FePt5 (P-3m1)

This crystal was built from FeNi5 (P-3m1; itself made from Ni by substitution) by replacing Ni by Pt.

The geometry is from PBE (VASP, 450 eV cutoff) under symmetry constraints. Single-point runs followed with r2SCAN (Quantum ESPRESSO). Values from the machine-learned potential SevenNet-l3i5 follow a separate relaxation.

Computing times, on virtual CPUs of a shared server
Method | k-points | One run
PBE (VASP) | 17×17×3 | not given
r2SCAN (Quantum ESPRESSO) | 17×17×3 | 23 min on 16 CPUs
SevenNet-l3i5 | n/a | under 1 s on 1 CPU
One run is the wall time to compute the 6-atom cell from scratch, at fixed geometry with those k-points, plus any analysis of its bands, orbitals and charges, which differs between methods.

The density of states is a broadened average over interpolated bands, and can be 20% or more from the value at the Fermi level itself. Bulk FePt5 was computed with parallel spins. At its relaxed geometry under PBE, one antiparallel start ends about 160 meV per magnetic atom higher, and no other order was tried.

Property | Method and value
Formation energy (eV/atom) | PBE gives −0.082, SevenNet-l3i5 gives 0.001
Spin moment per atom (μB) | PBE gives 0.61, r2SCAN gives 0.77
Volume per atom (Å³) | PBE gives 15.14, SevenNet-l3i5 gives 14.84
Bulk modulus (GPa) | SevenNet-l3i5 gives 205
Density of states at E_F (states/eV per atom) | PBE gives 1.25, r2SCAN gives 1.05

It has no band gap in PBE, and the states at the Fermi level are mainly Pt d.

At 0 K, SevenNet-l3i5 finds it unstable, with imaginary vibration in a supercell of 24 atoms (down to 98i cm⁻¹).

data_FePt5
_symmetry_space_group_name_H-M 'P-3m1'
_symmetry_Int_Tables_number 164
_cell_length_a 2.77
_cell_length_b 2.77
_cell_length_c 13.671
_cell_angle_alpha 90
_cell_angle_beta 90
_cell_angle_gamma 120
loop_
_atom_site_label
_atom_site_fract_x
_atom_site_fract_y
_atom_site_fract_z
Fe1 0 0 0.5
Pt1 0.3333 0.6667 0.1717
Pt2 0 0 0
Pt3 0.6667 0.3333 0.3467